Computed properties of GeSc2TiO6 (R3)

GeSc2TiO6 was modelled from MgSc2TiO6 (R3; itself made from BiFeO3 by substitution) by replacing Mg by Ge.

How was it computed?
Structure relaxed by LDA in the program VASP. Also run on that structure: the hybrid HSE06 (VASP). Relaxed separately: the machine-learned potential MACE-MPA-0.

Computing times, on virtual CPUs of a shared server
Method | k-points | One run
LDA (VASP) | 6×6×6 | 3.1 min on 1 CPU
HSE06 (VASP) | 3×3×3 | 9.4 min on 2 CPUs
MACE-MPA-0 | n/a | under 1 s on 1 CPU
One run is the wall time to compute the 10-atom cell from scratch, at fixed geometry with those k-points, plus any analysis of its bands, orbitals and charges, which differs between methods.

Where are the atoms?
The crystal is trigonal (R3). Its primitive cell in extended XYZ format, in Å:
10
Lattice="2.6209 1.5132 4.7853 -2.6209 1.5132 4.7853 0 -3.0263 4.7853" pbc="T T T"
O -1.945 0.157 6.403
O 1.109 1.606 6.403
O 0.836 -1.763 6.403
O -0.838 1.553 8.978
O 1.764 -0.051 8.978
O -0.926 -1.502 8.978
Ge 0 0 7.082
Sc 0 0 3.176
Sc 0 0 10.201
Ti 0 0 0.209

Sc has 6 O at 2.05 to 2.17 Å; Ti has 6 O at 1.87 to 2.07 Å; Ge has 3 O at 2.07 Å.

What does the calculation predict?
Method | Band gap (eV) | Formation energy (eV/atom) | Volume per atom (Å³) | Bulk modulus (GPa)
LDA | 1.62 | −3.214 | 11.39 | n/a
HSE06 | 2.69 | n/a | n/a | n/a
MACE-MPA-0 | n/a | −2.963 | 12.21 | 139

In LDA the gap is indirect; the valence edge is mainly O p and Ge s; the conduction edge is mainly Ti d.

What is known of its stability?
At 0 K, MACE-MPA-0 finds it unstable, with imaginary vibration in a supercell of 80 atoms (down to 58i cm⁻¹).